Bi2Cr3SbO9 (C2/m)

The starting structure is that of BiFeO3 (C2/m), with Fe replaced by Cr, and the Bi on one of its sites replaced by Sb.

Method
VASP relaxed the atoms and the lattice in PBE+U, with PBE PAW potentials (O, Cr_pv, Sb, Bi), a 520 eV cutoff, Gaussian smearing of 0.05 eV, U = 3.7 eV on Cr d and 3×3×4 k-points along the computed cell's own vectors. r2SCAN was run once at that geometry, with no U, from the same starting spins. Its potential for Cr has the 3p shell in the core. The spins are collinear and spin–orbit coupling is left out, so no moment has an orbital part. An atom's moment is the part within a sphere round it, so the atoms' moments needn't add up to the cell's. In a test, such moments on V to Ni lay typically 0.2 to 0.4 μB from measured ordered moments. In a test, a search of spin orders like the one below ended with antiparallel spins for three in four known antiferromagnets, and with parallel ones for seven in eight ferromagnets.

Computing times, on virtual CPUs of a shared Intel Xeon server
Method | k-points | Work | Runs | Total CPU time
PBE+U (VASP) | 3×3×4 | 1 cell of 30 atoms, relaxed | 7 | 4.6 h
r2SCAN (VASP) | 3×3×4 | 1 cell of 30 atoms, fixed geometry | 1 | 76 min
A total includes any relaxation, mostly from another method's geometry, and further runs for band edges, spin states, other properties or references, whose cells and meshes can differ.

The PBE+U formation energy is against the pure elements, each relaxed by the same method but with no U on Cr. It includes the fitted corrections of Wang et al. (2021) that the Materials Project uses: −0.687 eV for each O and −1.999 eV for each Cr. In a test on known compounds, such values lay typically 0.05 eV per atom from measured enthalpies, and over 0.18 in one case of ten. It doesn't show whether the crystal is stable against other compounds.

Structure
The crystal is monoclinic (C2/m). Its 30-atom cell in JSON:
{"lattice_angstrom": [[8.9003, -3.9448, 0.0142], [8.9003, 3.9448, 0.0142], [-1.7127, 0.0, 5.2589]], "species": ["O", "O", "O", "O", "O", "O", "O", "O", "O", "O", "O", "O", "O", "O", "O", "O", "O", "O", "Cr", "Cr", "Cr", "Cr", "Cr", "Cr", "Sb", "Sb", "Bi", "Bi", "Bi", "Bi"], "fractional": [[0.6131, 0.6131, 0.8266], [0.3869, 0.3869, 0.1734], [0.6914, 0.3086, 0.0], [0.3086, 0.6914, 0.0], [0.9539, 0.4069, 0.135], [0.4069, 0.9539, 0.135], [0.0461, 0.5931, 0.865], [0.5931, 0.0461, 0.865], [0.0433, 0.648, 0.3895], [0.648, 0.0433, 0.3895], [0.9567, 0.352, 0.6105], [0.352, 0.9567, 0.6105], [0.6857, 0.3143, 0.5], [0.3143, 0.6857, 0.5], [0.0566, 0.0566, 0.7413], [0.9434, 0.9434, 0.2587], [0.7264, 0.7264, 0.5332], [0.2736, 0.2736, 0.4668], [0.0, 0.5, 0.5], [0.5, 0.0, 0.5], [0.8298, 0.3387, 0.8317], [0.3387, 0.8298, 0.8317], [0.1702, 0.6613, 0.1683], [0.6613, 0.1702, 0.1683], [0.0887, 0.0887, 0.4029], [0.9113, 0.9113, 0.5971], [0.7511, 0.7511, 0.9689], [0.2489, 0.2489, 0.0311], [0.5762, 0.5762, 0.3397], [0.4238, 0.4238, 0.6603]]}

Spin moments in μB, in the same order of atoms:
PBE+U: 0.00 0.00 0.00 0.00 0.00 0.00 0.00 0.00 0.00 0.00 0.00 0.00 0.00 0.00 0.00 0.00 0.00 0.00 2.90 −2.90 −2.91 2.91 −2.91 2.91 0.00 0.00 0.00 0.00 0.00 0.00
r2SCAN: 0.00 0.00 0.00 0.00 −0.01 0.01 −0.01 0.01 0.00 0.00 0.00 0.00 0.00 0.00 0.00 0.00 0.00 0.00 2.82 −2.82 −2.82 2.82 −2.82 2.82 0.00 0.00 0.00 0.00 0.00 0.00

Results
Net spin moment of the 30-atom cell: PBE+U gives 0.00 μB, r2SCAN gives 0.00 μB
Formation energy: PBE+U gives −1.975 eV/atom
Volume: PBE+U gives 12.32 Å³ per atom

In PBE+U the state given has antiparallel spins that cancel, and a gap at the computed k-points. Its spins started with sizes of 4 μB on Cr. The crystal was first relaxed from a start with parallel spins, and two other patterns of signs were then tried at that geometry. The lower lay 7 meV per atom of Cr below the first state, so it was relaxed in its turn and is the one given. The first had parallel spins, with a net moment of 18.00 μB for this cell. So small a difference leaves the true order open. The relaxation kept the symmetry of the atoms and their starting spins. Any distortions of under 0.02 Å were then averaged out.